Relaxed structures: Sr3Ir2O7

One point defect at a time was put into Sr3Ir2O7: O vacancy (site 1 of 3); Ir vacancy; H interstitial. The perfect cell has 48 atoms. Its lattice was held, and the atoms relaxed.

A neutral O vacancy (site 1 of 3) in Sr3Ir2O7 (Ccce), 48-atom cell, relaxed in r2SCAN:
47
Lattice="-5.5037 0 5.5037 5.5037 0 5.5037 2.7519 10.4746 0" pbc="T T T"
O -0.007 0.016 0.054
O -1.041 2.045 1.695
O 3.81 8.438 1.685
Sr 2.701 6.554 2.62
Ir 2.752 2.045 2.743
O -0.022 6.398 2.727
Ir -0.001 8.418 2.739
O 0.042 10.471 2.728
Sr -0.004 3.933 2.761
O 2.75 4.086 2.768
Sr 2.739 10.463 2.807
O 1.07 2.044 3.808
O 1.648 8.346 3.871
O -1.677 2.073 4.422
O 4.381 8.365 4.393
O -1.062 8.507 4.432
O 3.794 1.991 4.455
Sr 5.618 6.546 5.445
Sr -2.673 0.008 5.506
O -0.015 0.15 5.492
Ir 5.503 2.02 5.495
Ir 0.006 2.098 5.49
Sr -2.742 3.907 5.502
Sr 2.757 3.859 5.488
O 5.491 4.061 5.472
O 0.045 4.182 5.49
O -2.759 6.427 5.475
Sr -0.125 6.597 5.537
Ir 2.756 8.121 5.495
Ir -2.753 8.495 5.495
Sr 5.431 10.445 5.484
O -3.797 2.036 6.536
O 6.56 8.435 6.547
O 1.692 2.034 6.555
O 1.138 8.387 6.603
O 3.854 8.395 7.119
O -1.069 2.077 7.171
Sr 0.008 0.001 8.154
Ir 2.756 2.045 8.243
Sr 0.026 3.929 8.242
O 2.743 4.088 8.23
Ir 0.003 8.419 8.248
O -0.011 10.471 8.219
O 0.016 6.398 8.26
Sr 2.787 6.573 8.362
O 1.047 1.997 9.293
O 1.7 8.496 9.302

A neutral O vacancy (site 1 of 3) in Sr3Ir2O7 (Ccce), 48-atom cell, relaxed in PBEsol:
47
Lattice="-5.4692 0 5.4691 5.4692 0 5.4691 2.7346 10.4282 0" pbc="T T T"
O -1.018 2.017 1.69
O 3.768 8.568 1.681
Sr 2.718 6.55 2.573
Ir 2.736 2.031 2.718
Sr -0.003 3.922 2.741
O 2.683 4.072 2.687
O -0.03 6.37 2.711
Ir -0.003 8.381 2.726
Sr -0.044 0.013 2.839
O 0.074 10.425 2.757
O 1.055 2.029 3.769
O 1.656 8.294 3.841
O -1.676 2.083 4.407
O 3.77 2.14 4.419
O 4.366 8.342 4.392
O -1.049 8.48 4.419
O 5.263 0.014 5.303
Sr 5.613 6.513 5.383
Sr 5.419 10.425 5.433
O -0.026 0.145 5.454
Ir 5.472 2.007 5.451
Ir 0.015 2.097 5.458
Sr -2.76 3.864 5.516
Sr 2.702 3.902 5.476
O 5.532 4.05 5.492
O 0.068 4.166 5.457
O -2.691 6.386 5.483
Sr -0.116 6.552 5.484
Ir 2.746 8.083 5.475
Ir -2.744 8.458 5.457
Sr 0.14 10.402 5.455
O -3.77 1.862 6.487
O 1.709 2.022 6.49
O 6.502 8.391 6.499
O 1.111 8.332 6.553
O -1.044 2.074 7.138
O 3.806 8.371 7.108
Sr 2.727 10.406 8.145
Ir 2.741 2.037 8.186
Sr -0.005 3.923 8.206
O 2.721 4.066 8.158
O -0.085 6.369 8.173
Ir -0.014 8.384 8.198
Sr 2.819 6.496 8.296
O 0.149 10.423 8.302
O 1.031 2.01 9.214
O 1.674 8.29 9.244

A neutral H interstitial in Sr3Ir2O7 (Ccce), 48-atom cell, relaxed in r2SCAN:
49
Lattice="-5.5037 0 5.5037 5.5037 0 5.5037 2.7519 10.4746 0" pbc="T T T"
O -0.008 0.032 0.15
O 1.11 8.369 1.116
O 3.857 8.429 1.644
O -1.08 2.106 1.679
Sr 2.7 6.529 2.521
O -0.173 6.405 2.644
Ir 2.75 2.062 2.754
Sr 0.011 3.929 2.833
Ir 0.012 8.441 2.778
Sr 2.782 10.451 2.805
O 2.68 4.099 2.854
O -2.424 0.01 2.964
O 1.118 1.897 3.875
O 1.532 7.952 4.053
O -1.536 2.406 4.326
O 4.272 8.895 4.273
O 3.827 1.952 4.436
O -1.078 8.531 4.423
H 2.256 6.285 4.941
O -2.769 6.431 5.423
Sr 5.514 6.602 5.395
O -0.415 0.018 5.473
Sr -2.826 0.09 5.471
Ir 0.015 2.062 5.516
Ir 5.509 2.068 5.518
Sr -2.805 3.973 5.497
O 0.191 4.129 5.541
O 5.512 4.098 5.461
Sr -0.175 6.583 5.539
Ir -2.752 8.486 5.49
Ir 2.778 8.505 5.538
Sr 2.754 3.758 5.614
O 3 6.368 5.552
Sr 5.605 10.441 5.599
O -3.817 2.122 6.579
O 1.585 1.697 6.697
O 1.276 8.048 6.763
O -1.115 2.251 7.136
O 3.99 8.933 7.073
O -2.601 0.039 7.988
Sr -0.079 0.139 8.208
O 2.628 4.112 8.192
Sr 2.791 6.638 8.239
Ir 2.769 2.048 8.277
Sr 0.03 3.984 8.31
Ir 0.003 8.482 8.251
O -0.148 6.441 8.365
O 1.668 8.545 9.332
O 1.103 1.997 9.362

A neutral H interstitial in Sr3Ir2O7 (Ccce), 48-atom cell, relaxed in PBEsol:
49
Lattice="-5.4692 0 5.4691 5.4692 0 5.4691 2.7346 10.4282 0" pbc="T T T"
O -0.002 0.03 0.229
O 1.095 8.28 1.1
O -1.056 2.13 1.681
O 3.816 8.359 1.663
Sr 2.656 6.475 2.481
Ir 2.725 2.048 2.736
O -0.179 6.372 2.651
Sr 0 3.928 2.832
O 2.664 4.076 2.836
Ir 0.019 8.399 2.772
Sr 2.793 10.403 2.798
O -2.364 0.005 2.919
O 1.074 1.919 3.816
O 1.536 7.884 4.044
O -1.579 2.347 4.339
O 4.261 8.888 4.259
O 3.779 1.91 4.421
O -1.038 8.521 4.43
H 2.225 6.344 4.868
Sr 5.462 6.555 5.34
Sr -2.809 0.133 5.41
Sr -2.793 3.97 5.448
O 5.469 4.079 5.392
O -2.746 6.402 5.366
O -0.415 0.019 5.463
Ir 0.013 2.046 5.48
Ir 5.467 2.052 5.478
O 0.168 4.102 5.496
O 2.972 6.345 5.515
Sr -0.175 6.548 5.514
Ir -2.726 8.449 5.461
Ir 2.779 8.468 5.521
Sr 2.74 3.755 5.558
Sr 5.6 10.378 5.611
O -3.786 2.141 6.519
O 1.618 1.727 6.606
O 1.279 7.988 6.733
O 3.982 8.93 7.045
O -1.087 2.226 7.12
O -2.61 0.035 7.891
Sr -0.114 0.137 8.133
O 2.606 4.085 8.147
Ir 2.749 2.031 8.216
Sr 2.769 6.602 8.19
Ir 0.007 8.445 8.204
Sr 0.038 3.967 8.255
O -0.136 6.406 8.316
O 1.073 1.941 9.279
O 1.683 8.534 9.262
